Relaxed structures: TaSi2

Shear strain was applied to TaSi2 between [100] and [001]. The strain is the decrease of the right angle between them, in hundredths of a radian. Only the atoms relaxed in the strained cells.

TaSi2 (Fddd), relaxed in optPBE-vdW (VASP):
{"group": "Fddd", "origin": 2, "cell": {"a": 4.823, "b": 8.651, "c": 8.674}, "sites": [["Si", "16g", 0.125, 0.125, 0.4765], ["Ta", "8a", 0.125, 0.125, 0.125]]}

TaSi2 (Fddd), relaxed in HISS (our DFT code):
{"group": "Fddd", "origin": 2, "cell": {"a": 4.742, "b": 8.535, "c": 8.536}, "sites": [["Si", "16f", 0.125, 0.2737, 0.125], ["Ta", "8b", 0.125, 0.125, 0.625]]}

TaSi2 (Fddd), +2.25% shear strain between [100] and [001], relaxed in r2SCAN (our DFT code):
{"group": "C2/c", "cell": {"a": 4.769, "b": 8.512, "c": 4.873, "beta": 118.0}, "sites": [["Si", "4e", 0, 0.0267, 0.25], ["Si", "4e", 0, 0.2729, 0.75], ["Ta", "4e", 0, 0.3766, 0.25]]}

TaSi2 (Fddd), +2.25% shear strain between [100] and [001], relaxed in PBEsol (our DFT code):
{"group": "C2/c", "cell": {"a": 4.758, "b": 8.385, "c": 4.886, "beta": 117.84}, "sites": [["Si", "4e", 0, 0.0296, 0.25], ["Si", "4e", 0, 0.2756, 0.75], ["Ta", "4e", 0, 0.3767, 0.25]]}

TaSi2 (Fddd), +2.25% shear strain between [100] and [001], relaxed in optPBE-vdW (VASP):
{"group": "C2/c", "cell": {"a": 4.824, "b": 8.676, "c": 4.904, "beta": 118.16}, "sites": [["Si", "4e", 0, 0.0253, 0.25], ["Si", "4e", 0, 0.2718, 0.75], ["Ta", "4e", 0, 0.3766, 0.25]]}

TaSi2 (Fddd), +4.5% shear strain between [100] and [001], relaxed in r2SCAN (our DFT code):
{"group": "C2/c", "cell": {"a": 4.769, "b": 8.512, "c": 4.826, "beta": 117.0}, "sites": [["Si", "4e", 0, 0.0288, 0.25], ["Si", "4e", 0, 0.2712, 0.75], ["Ta", "4e", 0, 0.3782, 0.25]]}

TaSi2 (Fddd), +4.5% shear strain between [100] and [001], relaxed in PBEsol (our DFT code):
{"group": "C2/c", "cell": {"a": 4.759, "b": 8.385, "c": 4.839, "beta": 116.84}, "sites": [["Si", "4e", 0, 0.0319, 0.25], ["Si", "4e", 0, 0.2738, 0.75], ["Ta", "4e", 0, 0.3783, 0.25]]}

TaSi2 (Fddd), +4.5% shear strain between [100] and [001], relaxed in optPBE-vdW (VASP):
{"group": "C2/c", "cell": {"a": 4.825, "b": 8.676, "c": 4.857, "beta": 117.17}, "sites": [["Si", "4e", 0, 0.0273, 0.25], ["Si", "4e", 0, 0.2702, 0.75], ["Ta", "4e", 0, 0.3782, 0.25]]}

TaSi2 (Fddd), +6.75% shear strain between [100] and [001], relaxed in r2SCAN (our DFT code):
{"group": "C2/c", "cell": {"a": 4.771, "b": 8.512, "c": 4.78, "beta": 116.0}, "sites": [["Si", "4e", 0, 0.0311, 0.25], ["Si", "4e", 0, 0.2696, 0.75], ["Ta", "4e", 0, 0.3797, 0.25]]}

TaSi2 (Fddd), +6.75% shear strain between [100] and [001], relaxed in PBEsol (our DFT code):
{"group": "C2/c", "cell": {"a": 4.761, "b": 8.385, "c": 4.793, "beta": 115.84}, "sites": [["Si", "4e", 0, 0.0343, 0.25], ["Si", "4e", 0, 0.272, 0.75], ["Ta", "4e", 0, 0.3801, 0.25]]}

TaSi2 (Fddd), +6.75% shear strain between [100] and [001], relaxed in optPBE-vdW (VASP):
{"group": "C2/c", "cell": {"a": 4.827, "b": 8.676, "c": 4.81, "beta": 116.17}, "sites": [["Si", "4e", 0, 0.0295, 0.25], ["Si", "4e", 0, 0.2688, 0.75], ["Ta", "4e", 0, 0.3798, 0.25]]}

TaSi2 (Fddd), +6.75% shear strain between [100] and [001], relaxed in HSE06 (our DFT code):
{"group": "C2/c", "cell": {"a": 4.762, "b": 8.558, "c": 4.768, "beta": 116.02}, "sites": [["Si", "4e", 0, 0.0304, 0.25], ["Si", "4e", 0, 0.269, 0.75], ["Ta", "4e", 0, 0.3797, 0.25]]}

TaSi2 (Fddd), +6.75% shear strain between [100] and [001], relaxed in HISS (our DFT code):
{"group": "C2/c", "cell": {"a": 4.745, "b": 8.534, "c": 4.743, "beta": 116.07}, "sites": [["Si", "4e", 0, 0.0301, 0.25], ["Si", "4e", 0, 0.2686, 0.75], ["Ta", "4e", 0, 0.3797, 0.25]]}
